Relaxed structures: TaNbW2Se8

In TaNbW2Se8, one W atom in 8 (site 2 of 2) was replaced by V, Mo or In. All runs used one cell of 48 atoms, in which the atoms and the lattice relaxed.

V substituting for W (site 2 of 2) in TaNbW2Se8 (P3m1), 1 in 8, relaxed in r2SCAN+rVV10:
{"group": "P3m1", "cell": {"a": 6.763, "c": 25.97}, "sites": [["Nb", "1a", 0, 0, 0.6265], ["Nb", "3d", 0.0107, 0.5054, 0.6263], ["Se", "1a", 0, 0, 0.3099], ["Se", "1a", 0, 0, 0.4389], ["Se", "1a", 0, 0, 0.813], ["Se", "1a", 0, 0, 0.9384], ["Se", "1c", "2/3", "1/3", 0.0605], ["Se", "1c", "2/3", "1/3", 0.1865], ["Se", "1c", "2/3", "1/3", 0.5631], ["Se", "1c", "2/3", "1/3", 0.6895], ["Se", "3d", 0.1657, 0.3315, 0.5607], ["Se", "3d", 0.1659, 0.3318, 0.6921], ["Se", "3d", 0.1666, 0.3332, 0.1864], ["Se", "3d", 0.1668, 0.3336, 0.0604], ["Se", "3d", 0.5001, 0.0003, 0.3095], ["Se", "3d", 0.5002, 0.0004, 0.4393], ["Se", "3d", 0.5025, 0.0051, 0.9375], ["Se", "3d", 0.5025, 0.0051, 0.814], ["Ta", "1c", "2/3", "1/3", 0.3745], ["Ta", "3d", 0.1675, 0.3349, 0.3745], ["V", "1c", "2/3", "1/3", 0.8758], ["W", "1a", 0, 0, 0.1234], ["W", "3d", 0, 0.5, 0.1234], ["W", "3d", 0.1669, 0.3338, 0.8758]]}

V substituting for W (site 2 of 2) in TaNbW2Se8 (P3m1), 1 in 8, relaxed in rVV10:
{"group": "P3m1", "cell": {"a": 6.857, "c": 26.101}, "sites": [["Nb", "1a", 0, 0, 0.6264], ["Nb", "3d", 0.0021, 0.5011, 0.6264], ["Se", "1a", 0, 0, 0.3086], ["Se", "1a", 0, 0, 0.44], ["Se", "1a", 0, 0, 0.8121], ["Se", "1a", 0, 0, 0.9394], ["Se", "1c", "2/3", "1/3", 0.0596], ["Se", "1c", "2/3", "1/3", 0.1875], ["Se", "1c", "2/3", "1/3", 0.5608], ["Se", "1c", "2/3", "1/3", 0.6918], ["Se", "3d", 0.1665, 0.3329, 0.5603], ["Se", "3d", 0.1666, 0.3332, 0.6925], ["Se", "3d", 0.1666, 0.3333, 0.1874], ["Se", "3d", 0.1668, 0.3336, 0.0596], ["Se", "3d", 0.5, 0, 0.3086], ["Se", "3d", 0.5, 0.0001, 0.4401], ["Se", "3d", 0.5026, 0.0052, 0.8131], ["Se", "3d", 0.5026, 0.0053, 0.9384], ["Ta", "1c", "2/3", "1/3", 0.3744], ["Ta", "3d", 0.1668, 0.3336, 0.3744], ["V", "1c", "2/3", "1/3", 0.8759], ["W", "1a", 0, 0, 0.1235], ["W", "3d", 0.1669, 0.3339, 0.8758], ["W", "3d", 0.5, 0, 0.1235]]}

Mo substituting for W (site 2 of 2) in TaNbW2Se8 (P3m1), 1 in 8, relaxed in r2SCAN+rVV10:
{"group": "P3m1", "cell": {"a": 6.759, "c": 26.047}, "sites": [["Mo", "1c", "2/3", "1/3", 0.8754], ["Nb", "1a", 0, 0, 0.6258], ["Nb", "3d", 0.0099, 0.5049, 0.6258], ["Se", "1a", 0, 0, 0.3097], ["Se", "1a", 0, 0, 0.4392], ["Se", "1a", 0, 0, 0.8128], ["Se", "1a", 0, 0, 0.938], ["Se", "1c", "2/3", "1/3", 0.0615], ["Se", "1c", "2/3", "1/3", 0.1871], ["Se", "1c", "2/3", "1/3", 0.5626], ["Se", "1c", "2/3", "1/3", 0.689], ["Se", "3d", 0, 0.5, 0.4391], ["Se", "3d", 0.0001, 0.5, 0.3099], ["Se", "3d", 0.0004, 0.5002, 0.8125], ["Se", "3d", 0.0005, 0.5003, 0.9382], ["Se", "3d", 0.1658, 0.3317, 0.5604], ["Se", "3d", 0.1659, 0.3318, 0.6913], ["Se", "3d", 0.1667, 0.3333, 0.0615], ["Se", "3d", 0.1667, 0.3333, 0.1872], ["Ta", "1c", "2/3", "1/3", 0.3745], ["Ta", "3d", 0.1664, 0.3328, 0.3745], ["W", "1a", 0, 0, 0.1243], ["W", "3d", 0, 0.5, 0.1243], ["W", "3d", 0.1674, 0.3348, 0.8754]]}

Mo substituting for W (site 2 of 2) in TaNbW2Se8 (P3m1), 1 in 8, relaxed in rVV10:
{"group": "P3m1", "cell": {"a": 6.854, "c": 26.159}, "sites": [["Mo", "1c", "2/3", "1/3", 0.8755], ["Nb", "1a", 0, 0, 0.6259], ["Nb", "3d", 0.0005, 0.5002, 0.6258], ["Se", "1a", 0, 0, 0.3088], ["Se", "1a", 0, 0, 0.44], ["Se", "1a", 0, 0, 0.8119], ["Se", "1a", 0, 0, 0.9391], ["Se", "1c", "2/3", "1/3", 0.0604], ["Se", "1c", "2/3", "1/3", 0.188], ["Se", "1c", "2/3", "1/3", 0.5602], ["Se", "1c", "2/3", "1/3", 0.6916], ["Se", "3d", 0.0003, 0.5002, 0.8117], ["Se", "3d", 0.0004, 0.5002, 0.9393], ["Se", "3d", 0.1666, 0.3332, 0.5601], ["Se", "3d", 0.1667, 0.3333, 0.6917], ["Se", "3d", 0.1667, 0.3333, 0.188], ["Se", "3d", 0.1667, 0.3333, 0.0604], ["Se", "3d", 0.5, 0, 0.3088], ["Se", "3d", 0.5, 0, 0.44], ["Ta", "1c", "2/3", "1/3", 0.3745], ["Ta", "3d", 0.1667, 0.3334, 0.3745], ["W", "1a", 0, 0, 0.1242], ["W", "3d", 0.1674, 0.3348, 0.8755], ["W", "3d", 0.5, 0, 0.1242]]}

In substituting for W (site 2 of 2) in TaNbW2Se8 (P3m1), 1 in 8, relaxed in r2SCAN+rVV10:
{"group": "P3m1", "cell": {"a": 6.836, "c": 25.955}, "sites": [["In", "1c", "2/3", "1/3", 0.8753], ["Nb", "1a", 0, 0, 0.6258], ["Nb", "3d", 0.0114, 0.5057, 0.626], ["Se", "1a", 0, 0, 0.3125], ["Se", "1a", 0, 0, 0.4367], ["Se", "1a", 0, 0, 0.8138], ["Se", "1a", 0, 0, 0.9364], ["Se", "1c", "2/3", "1/3", 0.0616], ["Se", "1c", "2/3", "1/3", 0.1867], ["Se", "1c", "2/3", "1/3", 0.5633], ["Se", "1c", "2/3", "1/3", 0.6887], ["Se", "3d", 0.0177, 0.5089, 0.8102], ["Se", "3d", 0.0179, 0.5089, 0.9403], ["Se", "3d", 0.1655, 0.3311, 0.6912], ["Se", "3d", 0.1657, 0.3314, 0.5607], ["Se", "3d", 0.1666, 0.3331, 0.0617], ["Se", "3d", 0.1667, 0.3333, 0.1869], ["Se", "3d", 0.5013, 0.0026, 0.3095], ["Se", "3d", 0.5014, 0.0029, 0.4397], ["Ta", "1c", "2/3", "1/3", 0.3747], ["Ta", "3d", 0.1734, 0.3467, 0.3747], ["W", "1a", 0, 0, 0.1243], ["W", "3d", 0.0001, 0.5001, 0.1242], ["W", "3d", 0.171, 0.342, 0.8751]]}

In substituting for W (site 2 of 2) in TaNbW2Se8 (P3m1), 1 in 8, relaxed in rVV10:
{"group": "P3m1", "cell": {"a": 6.932, "c": 26.047}, "sites": [["In", "1c", "2/3", "1/3", 0.8755], ["Nb", "1a", 0, 0, 0.6255], ["Nb", "3d", 0.0075, 0.5037, 0.6259], ["Se", "1a", 0, 0, 0.3093], ["Se", "1a", 0, 0, 0.44], ["Se", "1a", 0, 0, 0.8125], ["Se", "1a", 0, 0, 0.9373], ["Se", "1c", "2/3", "1/3", 0.0607], ["Se", "1c", "2/3", "1/3", 0.188], ["Se", "1c", "2/3", "1/3", 0.5618], ["Se", "1c", "2/3", "1/3", 0.6901], ["Se", "3d", 0.0183, 0.5092, 0.8089], ["Se", "3d", 0.0193, 0.5097, 0.9414], ["Se", "3d", 0.1658, 0.3316, 0.6918], ["Se", "3d", 0.1662, 0.3324, 0.5599], ["Se", "3d", 0.1665, 0.3329, 0.0608], ["Se", "3d", 0.1668, 0.3336, 0.1881], ["Se", "3d", 0.5, 0.0001, 0.3092], ["Se", "3d", 0.5, 0.0001, 0.44], ["Ta", "1c", "2/3", "1/3", 0.3747], ["Ta", "3d", 0.1668, 0.3335, 0.3747], ["W", "1a", 0, 0, 0.1246], ["W", "3d", 0, 0.5, 0.1244], ["W", "3d", 0.1706, 0.3413, 0.8749]]}
